Relaxed structures: HfMoN2

A uniaxial stress strained HfMoN2 along [1-100]. Positive strain is tensile. The atoms and the rest of the lattice relaxed, so that the only stress is the imposed one.

HfMoN2 (P-3m1), +0.75% uniaxial strain along [1-100], relaxed in r2SCAN (VASP):
{"group": "C2/m", "cell": {"a": 5.16, "b": 2.952, "c": 5.746, "beta": 90.01}, "sites": [["Hf", "2c", 0, 0, 0.5], ["Mo", "2a", 0, 0, 0], ["N", "4i", 0.1678, 0.5, 0.7519]]}

HfMoN2 (P-3m1), +0.75% uniaxial strain along [1-100], relaxed in PBEsol (VASP):
{"group": "C2/m", "cell": {"a": 5.106, "b": 2.919, "c": 5.749, "beta": 90.02}, "sites": [["Hf", "2c", 0, 0, 0.5], ["Mo", "2a", 0, 0, 0], ["N", "4i", 0.168, 0.5, 0.7566]]}

HfMoN2 (P-3m1), +1.5% uniaxial strain along [1-100], relaxed in r2SCAN (VASP):
{"group": "C2/m", "cell": {"a": 5.198, "b": 2.947, "c": 5.737, "beta": 90.03}, "sites": [["Hf", "2c", 0, 0, 0.5], ["Mo", "2a", 0, 0, 0], ["N", "4i", 0.169, 0.5, 0.7515]]}

HfMoN2 (P-3m1), +1.5% uniaxial strain along [1-100], relaxed in PBEsol (VASP):
{"group": "C2/m", "cell": {"a": 5.144, "b": 2.913, "c": 5.741, "beta": 90.03}, "sites": [["Hf", "2c", 0, 0, 0.5], ["Mo", "2a", 0, 0, 0], ["N", "4i", 0.1692, 0.5, 0.7563]]}

HfMoN2 (P-3m1), +2.25% uniaxial strain along [1-100], relaxed in r2SCAN (VASP):
{"group": "C2/m", "cell": {"a": 5.237, "b": 2.943, "c": 5.727, "beta": 90.03}, "sites": [["Hf", "2c", 0, 0, 0.5], ["Mo", "2a", 0, 0, 0], ["N", "4i", 0.1701, 0.5, 0.7511]]}

HfMoN2 (P-3m1), +2.25% uniaxial strain along [1-100], relaxed in PBEsol (VASP):
{"group": "C2/m", "cell": {"a": 5.182, "b": 2.908, "c": 5.732, "beta": 90.05}, "sites": [["Hf", "2c", 0, 0, 0.5], ["Mo", "2a", 0, 0, 0], ["N", "4i", 0.1704, 0.5, 0.7561]]}

HfMoN2 (P-3m1), +2.25% uniaxial strain along [1-100], other dimensions held, relaxed in r2SCAN (VASP):
{"group": "C2/m", "cell": {"a": 5.237, "b": 2.957, "c": 5.756, "beta": 90.0}, "sites": [["Hf", "2c", 0, 0, 0.5], ["Mo", "2a", 0, 0, 0], ["N", "4i", 0.1694, 0.5, 0.751]]}

HfMoN2 (P-3m1), +2.25% uniaxial strain along [1-100], other dimensions held, relaxed in PBEsol (VASP):
{"group": "C2/m", "cell": {"a": 5.182, "b": 2.926, "c": 5.755, "beta": 90.0}, "sites": [["Hf", "2c", 0, 0, 0.5], ["Mo", "2a", 0, 0, 0], ["N", "4i", 0.1695, 0.5, 0.7561]]}
